Computed properties of BAl3P2Sb2 (Cm)

BAl3P2Sb2 was built from GaAl3P2Sb2 (Cm; itself made from AlP by substitution) by replacing Ga by B.

The geometry is from r2SCAN (500 eV cutoff) under symmetry constraints. Values from PBEsol, the hybrid HSEsol+SOC and the machine-learned potential PET-OMat-S follow a separate relaxation.

Computing times, on virtual CPUs of a shared AMD EPYC server
Method | k-points | One run
r2SCAN | 10×10×6 | 2.8 min on 1 CPU
PBEsol | 10×10×6 | 1.7 min on 1 CPU
r2SCAN+SOC | 10×10×6 | 2.9 min on 2 CPUs
HSE06 | 10×10×6 | 1.9 min on 12 CPUs
HSEsol+SOC | 10×10×6 | 7.1 min on 16 CPUs
PET-OMat-S | n/a | under 1 s on 1 CPU
One run is the wall time to compute the 8-atom cell from scratch, at fixed geometry with those k-points, plus any analysis of its bands, orbitals and charges, which differs between methods.

The formation energy's elemental references include orthorhombic P. HSEsol is HSE06's screened hybrid on PBEsol in place of PBE. The density of states is a broadened average over interpolated bands, and can be 20% or more from the value at the Fermi level itself.

The crystal is monoclinic (Cm). Its primitive cell in extended XYZ format, in Å:
8
Lattice="6.6131 -1.9593 0.0135 6.6131 1.9593 0.0135 -1.1885 0 6.8097" pbc="T T T"
Al -1.033 0 6.708
Al 5.853 0 3.465
Al 2.276 0 4.939
P -0.084 0 4.589
P 3.543 0 2.863
B 9.727 0 1.871
Sb 7.497 0 1.413
Sb 9.562 0 6.587

At 0 K, r2SCAN finds no imaginary vibration at the zone centre.

Formation energy (eV/atom): r2SCAN gives −0.159, PBEsol gives −0.048, PET-OMat-S gives −0.077
Volume per atom (Å³): r2SCAN gives 22.07, PBEsol gives 21.73, HSEsol+SOC gives 21.52, PET-OMat-S gives 22.36
Bulk modulus (GPa): PET-OMat-S gives 69
Density of states at E_F (states/eV per atom): r2SCAN gives 0.05, PBEsol gives 0.09
Highest phonon at Γ (cm⁻¹): r2SCAN gives 568, PBEsol gives 557, PET-OMat-S gives 547

It has no band gap in r2SCAN.